ZrNbWAl9 (Fmm2)

This crystal was built from TiNbWAl9 (Fmm2; itself made from TiAl3 by substitution) by replacing Ti by Zr.

Structure relaxed by PBEsol in a DFT program. Relaxed separately: the hybrid HSE06 and the machine-learned potential PET-OMAD-S.

Computing times, on virtual CPUs of a shared AMD EPYC server
Method | k-points | One run
PBEsol | 8×8×8 | 96 s on 1 CPU
r2SCAN | 8×8×8 | 2.3 min on 1 CPU
HSE06 | 8×8×8 | 84 s on 12 CPUs
PET-OMAD-S | n/a | under 1 s on 1 CPU
One run is the wall time to compute the 12-atom cell from scratch, at fixed geometry with those k-points, plus any analysis of its bands, orbitals and charges, which differs between methods.

HSE06 tends to make a metal's bands too wide and its moments too large, so a GGA is often nearer to measurement. The density of states is a broadened average over interpolated bands, and can be 20% or more from the value at the Fermi level itself.

Formation energy (eV/atom): PBEsol gives −0.349, HSE06 gives −0.406, PET-OMAD-S gives −0.335
Volume per atom (Å³): PBEsol gives 15.77, HSE06 gives 15.85, PET-OMAD-S gives 15.77
Bulk modulus (GPa): PBEsol gives 132, PET-OMAD-S gives 120
Density of states within 0.4 eV of E_F (states/eV per atom): PBEsol gives 0.21, HSE06 gives 0.14
Shear modulus (GPa): PBEsol gives 105, PET-OMAD-S gives 72
Debye temperature from elasticity (K): PBEsol gives 578, PET-OMAD-S gives 482

It has no band gap in PBEsol, and the states at the Fermi level are mainly Zr d, Nb d and W d. It has none in HSE06 either.

At 0 K, PBEsol finds no imaginary vibration in a supercell of 96 atoms.

{"space_group": "Fmm2 (No. 42)", "abc_angstrom": [5.425, 8.569, 16.28], "angles": [90, 90, 90], "sites": [["Al", "4a", 0, 0, 0.5016], ["Al", "8b", 0.25, 0.25, 0.4177], ["Al", "4a", 0, 0, 0.8328], ["Al", "8b", 0.25, 0.25, 0.2486], ["Al", "4a", 0, 0, 0.1655], ["Al", "8b", 0.25, 0.25, 0.0838], ["Zr", "4a", 0, 0, 0.3327], ["Nb", "4a", 0, 0, 0.0019], ["W", "4a", 0, 0, 0.6653]]}